Relaxed structures: TiBi2FeO6

In TiBi2FeO6, every Ti atom was replaced by Co or Ru. Each began in the structure of TiBi2FeO6, and the atoms and the lattice relaxed within its symmetry.

CoBi2FeO6 (C2/m), held on the lattice of TiBi2FeO6, spin-polarized, relaxed in PBEsol (VASP):
{"group": "C2/m", "cell": {"a": 5.64, "b": 5.414, "c": 7.67, "beta": 90.43}, "sites": [["Bi", "4i", 0.0829, 0, 0.2602], ["Co", "2d", 0, 0.5, 0.5], ["Fe", "2b", 0, 0.5, 0], ["O", "4e", 0.25, 0.25, 0], ["O", "4f", 0.25, 0.25, 0.5], ["O", "4i", 0.0233, 0.5, 0.7449]]}
